Relaxed structures: Rh5CuAl4

Films of Rh5CuAl4 with (110) faces were cut to different thicknesses. Each has the bulk's composition, and bare surfaces. The in-plane lattice was held at the bulk's, and all atoms relaxed.

The (110) surface of Rh5CuAl4 (P4/mmm), 4.2 Å film, relaxed in r2SCAN:
20
Lattice="14.8351 0 0 0 4.2024 0 0 0 15.0977" pbc="T T F"
Cu 7.418 0 6.372
Al 1.489 0 6.533
Al 4.486 0 6.472
Al 10.349 0 6.472
Al 13.346 0 6.533
Rh 0 2.101 6.522
Rh 2.981 2.101 6.532
Rh 11.854 2.101 6.532
Rh 5.932 2.101 6.634
Rh 8.903 2.101 6.634
Rh 5.932 0 8.464
Rh 8.903 0 8.464
Rh 0 0 8.576
Rh 2.981 0 8.566
Rh 11.854 0 8.566
Al 1.489 2.101 8.564
Al 4.486 2.101 8.626
Al 10.349 2.101 8.626
Al 13.346 2.101 8.564
Cu 7.418 2.101 8.726

The (110) surface of Rh5CuAl4 (P4/mmm), 4.2 Å film, relaxed in PBEsol:
20
Lattice="14.7786 0 0 0 4.1955 0 0 0 15.0977" pbc="T T F"
Al 4.47 0 6.442
Cu 7.389 0 6.358
Al 10.308 0 6.442
Al 1.486 0 6.51
Al 13.293 0 6.51
Rh 0 2.098 6.537
Rh 2.975 2.098 6.545
Rh 11.804 2.098 6.545
Rh 5.918 2.098 6.658
Rh 8.861 2.098 6.658
Rh 5.918 0 8.44
Rh 8.861 0 8.44
Rh 0 0 8.561
Rh 2.975 0 8.552
Rh 11.804 0 8.552
Al 1.486 2.098 8.588
Al 13.293 2.098 8.588
Al 4.47 2.098 8.655
Cu 7.389 2.098 8.74
Al 10.308 2.098 8.655

The (110) surface of Rh5CuAl4 (P4/mmm), 6.3 Å film, relaxed in r2SCAN:
30
Lattice="14.8351 0 0 0 4.2024 0 0 0 17.1954" pbc="T T F"
Al 1.504 0 6.481
Al 4.538 0 6.469
Cu 7.418 0 6.468
Al 10.297 0 6.469
Al 13.331 0 6.481
Rh 0 2.101 6.581
Rh 2.957 2.101 6.564
Rh 5.905 2.101 6.592
Rh 8.93 2.101 6.592
Rh 11.878 2.101 6.564
Rh 0 0 8.598
Rh 2.961 0 8.598
Rh 5.894 0 8.598
Rh 8.941 0 8.598
Rh 11.874 0 8.598
Al 1.498 2.101 8.598
Al 4.484 2.101 8.598
Cu 7.418 2.101 8.598
Al 10.351 2.101 8.598
Al 13.337 2.101 8.598
Rh 0 2.101 10.615
Rh 2.957 2.101 10.631
Rh 5.905 2.101 10.604
Rh 8.93 2.101 10.604
Rh 11.878 2.101 10.631
Al 1.504 0 10.714
Al 4.538 0 10.726
Cu 7.418 0 10.727
Al 10.297 0 10.726
Al 13.331 0 10.714

The (110) surface of Rh5CuAl4 (P4/mmm), 6.3 Å film, relaxed in PBEsol:
30
Lattice="14.7786 0 0 0 4.1955 0 0 0 17.1954" pbc="T T F"
Al 1.497 0 6.47
Al 4.523 0 6.458
Cu 7.389 0 6.475
Al 10.256 0 6.458
Al 13.281 0 6.47
Rh 0 2.098 6.586
Rh 2.953 2.098 6.571
Rh 5.896 2.098 6.601
Rh 8.883 2.098 6.601
Rh 11.826 2.098 6.571
Rh 0 0 8.598
Rh 2.951 0 8.598
Rh 5.877 0 8.598
Rh 8.901 0 8.598
Rh 11.827 0 8.598
Al 1.492 2.098 8.598
Al 4.468 2.098 8.598
Cu 7.389 2.098 8.598
Al 10.311 2.098 8.598
Al 13.286 2.098 8.598
Rh 0 2.098 10.609
Rh 2.953 2.098 10.625
Rh 5.896 2.098 10.595
Rh 8.883 2.098 10.595
Rh 11.826 2.098 10.625
Al 1.497 0 10.726
Al 4.523 0 10.738
Cu 7.389 0 10.72
Al 10.256 0 10.738
Al 13.281 0 10.726

The (110) surface of Rh5CuAl4 (P4/mmm), 8.4 Å film, relaxed in r2SCAN:
40
Lattice="14.8351 0 0 0 4.2024 0 0 0 19.2932" pbc="T T F"
Al 1.497 0 6.472
Al 4.524 0 6.463
Cu 7.418 0 6.507
Al 10.311 0 6.463
Al 13.339 0 6.472
Rh 0 2.101 6.567
Rh 2.967 2.101 6.561
Rh 5.91 2.101 6.592
Rh 8.925 2.101 6.592
Rh 11.868 2.101 6.561
Rh 0 0 8.626
Rh 2.945 0 8.619
Rh 5.882 0 8.6
Rh 8.953 0 8.6
Rh 11.89 0 8.619
Al 1.493 2.101 8.574
Al 4.492 2.101 8.594
Cu 7.418 2.101 8.615
Al 10.343 2.101 8.594
Al 13.342 2.101 8.574
Al 1.493 0 10.719
Al 4.492 0 10.699
Cu 7.418 0 10.678
Al 10.343 0 10.699
Al 13.342 0 10.719
Rh 0 2.101 10.667
Rh 2.945 2.101 10.674
Rh 5.882 2.101 10.693
Rh 8.953 2.101 10.693
Rh 11.89 2.101 10.674
Rh 0 0 12.726
Rh 2.967 0 12.733
Rh 5.91 0 12.702
Rh 8.925 0 12.702
Rh 11.868 0 12.733
Al 1.497 2.101 12.821
Al 4.524 2.101 12.83
Cu 7.418 2.101 12.786
Al 10.311 2.101 12.83
Al 13.339 2.101 12.821

The (110) surface of Rh5CuAl4 (P4/mmm), 8.4 Å film, relaxed in PBEsol:
40
Lattice="14.7786 0 0 0 4.1955 0 0 0 19.2932" pbc="T T F"
Al 4.512 0 6.447
Al 10.266 0 6.447
Al 1.491 0 6.456
Cu 7.389 0 6.499
Al 13.288 0 6.456
Rh 0 2.098 6.578
Rh 2.963 2.098 6.573
Rh 5.901 2.098 6.609
Rh 8.878 2.098 6.609
Rh 11.816 2.098 6.573
Rh 0 0 8.625
Rh 2.938 0 8.616
Rh 5.87 0 8.592
Rh 8.908 0 8.592
Rh 11.841 0 8.616
Al 1.488 2.098 8.582
Al 4.48 2.098 8.607
Cu 7.389 2.098 8.629
Al 10.299 2.098 8.607
Al 13.29 2.098 8.582
Al 1.488 0 10.711
Al 4.48 0 10.687
Cu 7.389 0 10.664
Al 10.299 0 10.687
Al 13.29 0 10.711
Rh 0 2.098 10.669
Rh 2.938 2.098 10.677
Rh 5.87 2.098 10.701
Rh 8.908 2.098 10.701
Rh 11.841 2.098 10.677
Rh 0 0 12.715
Rh 2.963 0 12.72
Rh 5.901 0 12.684
Rh 8.878 0 12.684
Rh 11.816 0 12.72
Al 1.491 2.098 12.837
Al 4.512 2.098 12.846
Cu 7.389 2.098 12.794
Al 10.266 2.098 12.846
Al 13.288 2.098 12.837
